Crystal record: Zn2SnSiSb3P (P1)

Zn2SnSiSb3P was modelled from Zn2SnSiP4 (I-4) by replacing 75% of the P by Sb in an ordered pattern.

Method
Structure relaxed by HSE06 in a DFT program. Relaxed separately: r2SCAN and the machine-learned potential PET-MAD-S 1.6.

Computing times, on virtual CPUs of a shared AMD EPYC server
Method | k-points | One run
HSE06 | 3×3×3 | 2.6 min on 1 CPU
r2SCAN | 7×7×7 | 3.7 min on 2 CPUs
PET-MAD-S 1.6 | n/a | 1.1 s on 1 CPU
One run is the wall time to compute the 8-atom cell from scratch, at fixed geometry with those k-points, plus any analysis of its bands, orbitals and charges, which differs between methods. Semilocal runs correct the energies, forces and stresses of HSE06 for a coarse k-mesh, and a single run's time leaves them out.

Spin-orbit coupling is left out of the properties listed below, though the crystal holds Sb. The formation energy's elemental references include orthorhombic P. The HSE06 k-mesh is coarse, which can put its gap about 0.05 eV off.

Structure
The crystal is triclinic (P1). Its primitive cell in POSCAR format:
Zn2SnSiSb3P
1.0
-3.0458 2.9806 5.9576
3.0132 -3.0466 5.9744
3.0368 3.0376 -5.9909
Si Sb P Zn Sn
1 3 1 2 1
Direct
0.7738 0.2777 0.5382
0.6373 0.1184 0.018
0.8942 0.9048 0.5342
0.3715 0.3655 0.4735
0.1006 0.6155 0.9805
0.0112 0.9674 0
0.2324 0.7376 0.455
0.4791 0.5131 0.0007

Properties
Property | HSE06 | r2SCAN | PET-MAD-S 1.6
Band gap (eV) | 0.89 | 0.52 | n/a
Formation energy (eV/atom) | −0.110 | −0.100 | −0.101
Volume per atom (Å³) | 27.15 | 27.01 | 26.96
Bulk modulus (GPa) | n/a | n/a | 54
Harmonic-mean electron mass (m_e) | n/a | 0.152 | n/a
Harmonic-mean hole mass (m_e) | n/a | 0.13 | n/a

In HSE06 the gap is indirect. PBEsol in a DFT program disagrees on the band gap, giving 0.21 eV.

Stability
At 0 K, HSE06 finds no imaginary vibration at the zone centre. Its HSE06 energy of mixing from Zn2SnSiP4 and Zn2SnSiSb4 in the I-4 structure is +27 meV/atom.